Relaxed structures: K3AlF6

Biaxial strain was applied to K3AlF6 in the (001) plane. Positive strain is tensile. The atoms and the rest of the lattice relaxed, so that the only stress is the imposed one.

K3AlF6 (Fm-3m), unstable to distortion according to a learned potential, relaxed in HSE06 (VASP):
{"group": "Fm-3m", "cell": {"a": 8.622}, "sites": [["Al", "4a", 0, 0, 0], ["F", "24e", 0, 0, 0.2103], ["K", "4b", 0, 0, 0.5], ["K", "8c", 0.25, 0.25, 0.25]]}

K3AlF6 (Fm-3m), unstable to distortion according to a learned potential, relaxed in PBEsol (GPAW):
{"group": "Fm-3m", "cell": {"a": 8.564}, "sites": [["Al", "4a", 0, 0, 0], ["F", "24e", 0, 0, 0.213], ["K", "4b", 0, 0, 0.5], ["K", "8c", 0.25, 0.25, 0.25]]}

K3AlF6 (Fm-3m), unstable to distortion according to a learned potential, relaxed in r2SCAN (VASP):
{"group": "Fm-3m", "cell": {"a": 8.541}, "sites": [["Al", "4a", 0, 0, 0], ["F", "24e", 0, 0, 0.2116], ["K", "4b", 0, 0, 0.5], ["K", "8c", 0.25, 0.25, 0.25]]}

K3AlF6 (Fm-3m), -2% biaxial strain in the (001) plane, relaxed in HSE06 (VASP):
{"group": "I4/mmm", "cell": {"a": 5.975, "c": 8.685}, "sites": [["Al", "2a", 0, 0, 0], ["F", "4e", 0, 0, 0.21], ["F", "8h", 0.2125, 0.2125, 0], ["K", "2b", 0, 0, 0.5], ["K", "4d", 0, 0.5, 0.25]]}

K3AlF6 (Fm-3m), -2% biaxial strain in the (001) plane, relaxed in PBEsol (GPAW):
{"group": "I4/mmm", "cell": {"a": 5.934, "c": 8.623}, "sites": [["Al", "2a", 0, 0, 0], ["F", "4e", 0, 0, 0.2128], ["F", "8h", 0.2152, 0.2152, 0], ["K", "2b", 0, 0, 0.5], ["K", "4d", 0, 0.5, 0.25]]}

K3AlF6 (Fm-3m), -2% biaxial strain in the (001) plane, relaxed in r2SCAN (VASP):
{"group": "I4/mmm", "cell": {"a": 5.918, "c": 8.598}, "sites": [["Al", "2a", 0, 0, 0], ["F", "4e", 0, 0, 0.2114], ["F", "8h", 0.2137, 0.2137, 0], ["K", "2b", 0, 0, 0.5], ["K", "4d", 0, 0.5, 0.25]]}

K3AlF6 (Fm-3m), -1% biaxial strain in the (001) plane, relaxed in HSE06 (VASP):
{"group": "I4/mmm", "cell": {"a": 6.036, "c": 8.652}, "sites": [["Al", "2a", 0, 0, 0], ["F", "4e", 0, 0, 0.2102], ["F", "8h", 0.2114, 0.2114, 0], ["K", "2b", 0, 0, 0.5], ["K", "4d", 0, 0.5, 0.25]]}

K3AlF6 (Fm-3m), -1% biaxial strain in the (001) plane, relaxed in PBEsol (GPAW):
{"group": "I4/mmm", "cell": {"a": 5.995, "c": 8.592}, "sites": [["Al", "2a", 0, 0, 0], ["F", "4e", 0, 0, 0.2129], ["F", "8h", 0.2141, 0.2141, 0], ["K", "2b", 0, 0, 0.5], ["K", "4d", 0, 0.5, 0.25]]}

K3AlF6 (Fm-3m), -1% biaxial strain in the (001) plane, relaxed in r2SCAN (VASP):
{"group": "I4/mmm", "cell": {"a": 5.978, "c": 8.568}, "sites": [["Al", "2a", 0, 0, 0], ["F", "4e", 0, 0, 0.2115], ["F", "8h", 0.2127, 0.2127, 0], ["K", "2b", 0, 0, 0.5], ["K", "4d", 0, 0.5, 0.25]]}

K3AlF6 (Fm-3m), +1% biaxial strain in the (001) plane, relaxed in HSE06 (VASP):
{"group": "I4/mmm", "cell": {"a": 6.158, "c": 8.592}, "sites": [["Al", "2a", 0, 0, 0], ["F", "4e", 0, 0, 0.2105], ["F", "8h", 0.2091, 0.2091, 0], ["K", "2b", 0, 0, 0.5], ["K", "4d", 0, 0.5, 0.25]]}

K3AlF6 (Fm-3m), +1% biaxial strain in the (001) plane, relaxed in PBEsol (GPAW):
{"group": "I4/mmm", "cell": {"a": 6.116, "c": 8.536}, "sites": [["Al", "2a", 0, 0, 0], ["F", "4e", 0, 0, 0.2132], ["F", "8h", 0.2119, 0.2119, 0], ["K", "2b", 0, 0, 0.5], ["K", "4d", 0, 0.5, 0.25]]}

K3AlF6 (Fm-3m), +1% biaxial strain in the (001) plane, relaxed in r2SCAN (VASP):
{"group": "I4/mmm", "cell": {"a": 6.099, "c": 8.515}, "sites": [["Al", "2a", 0, 0, 0], ["F", "4e", 0, 0, 0.2117], ["F", "8h", 0.2105, 0.2105, 0], ["K", "2b", 0, 0, 0.5], ["K", "4d", 0, 0.5, 0.25]]}

K3AlF6 (Fm-3m), +2% biaxial strain in the (001) plane, relaxed in HSE06 (VASP):
{"group": "I4/mmm", "cell": {"a": 6.219, "c": 8.565}, "sites": [["Al", "2a", 0, 0, 0], ["F", "4e", 0, 0, 0.2107], ["F", "8h", 0.2079, 0.2079, 0], ["K", "2b", 0, 0, 0.5], ["K", "4d", 0, 0.5, 0.25]]}

K3AlF6 (Fm-3m), +2% biaxial strain in the (001) plane, relaxed in PBEsol (GPAW):
{"group": "I4/mmm", "cell": {"a": 6.176, "c": 8.512}, "sites": [["Al", "2a", 0, 0, 0], ["F", "4e", 0, 0, 0.2133], ["F", "8h", 0.2107, 0.2107, 0], ["K", "2b", 0, 0, 0.5], ["K", "4d", 0, 0.5, 0.25]]}

K3AlF6 (Fm-3m), +2% biaxial strain in the (001) plane, relaxed in r2SCAN (VASP):
{"group": "I4/mmm", "cell": {"a": 6.16, "c": 8.492}, "sites": [["Al", "2a", 0, 0, 0], ["F", "4e", 0, 0, 0.2118], ["F", "8h", 0.2094, 0.2094, 0], ["K", "2b", 0, 0, 0.5], ["K", "4d", 0, 0.5, 0.25]]}

K3AlF6 (Fm-3m), +2% biaxial strain in the (001) plane, other dimensions held, relaxed in HSE06 (VASP):
{"group": "I4/mmm", "cell": {"a": 6.219, "c": 8.623}, "sites": [["Al", "2a", 0, 0, 0], ["F", "4e", 0, 0, 0.21], ["F", "8h", 0.2079, 0.2079, 0], ["K", "2b", 0, 0, 0.5], ["K", "4d", 0, 0.5, 0.25]]}

K3AlF6 (Fm-3m), +2% biaxial strain in the (001) plane, other dimensions held, relaxed in PBEsol (GPAW):
{"group": "I4/mmm", "cell": {"a": 6.176, "c": 8.563}, "sites": [["Al", "2a", 0, 0, 0], ["F", "4e", 0, 0, 0.2127], ["F", "8h", 0.2106, 0.2106, 0], ["K", "2b", 0, 0, 0.5], ["K", "4d", 0, 0.5, 0.25]]}

K3AlF6 (Fm-3m), +2% biaxial strain in the (001) plane, other dimensions held, relaxed in r2SCAN (VASP):
{"group": "I4/mmm", "cell": {"a": 6.16, "c": 8.54}, "sites": [["Al", "2a", 0, 0, 0], ["F", "4e", 0, 0, 0.2112], ["F", "8h", 0.2093, 0.2093, 0], ["K", "2b", 0, 0, 0.5], ["K", "4d", 0, 0.5, 0.25]]}
